Tetragonal AgCuZn2 from first principles

The starting structure is that of CuZn (Pm-3m), with half of the Cu replaced by Ag in one ordered arrangement.

The geometry is from PBE (VASP, 500 eV cutoff) under symmetry constraints.

Computing times, on virtual CPUs of a shared server
Method | k-points | One run
PBE (VASP) | 12×12×6 | 78 s on 1 CPU
One run is the wall time to compute the 4-atom cell from scratch, at fixed geometry with those k-points, plus any analysis of its bands, orbitals and charges, which differs between methods.

The density of states is a broadened average over interpolated bands, and can be 20% or more from the value at the Fermi level itself. The Fermi velocity is from interpolated bands, which at times puts it 10 to 20% too low.

The crystal is tetragonal (P4/mmm). Its primitive cell in POSCAR format:
AgCuZn2
1.0
3.0151 0 0
0 3.0151 0
0 0 6.4269
Cu Zn Ag
1 2 1
Direct
0 0 0.5
0.5 0.5 0.2769
0.5 0.5 0.7231
0 0 0

At 0 K, PBE finds no imaginary vibration at the zone centre.

Property | PBE
Formation energy (eV/atom) | −0.062
Volume per atom (Å³) | 14.61
Bulk modulus (GPa) | 101
Density of states at E_F (states/eV per atom) | 0.25
Shear modulus (GPa) | 28
Highest phonon at Γ (cm⁻¹) | 176
Mean Fermi velocity (10⁵ m/s) | 12.0

It has no band gap in PBE. The machine-learned potential SevenNet-l3i5 has no result, as it relaxes the parent to another structure.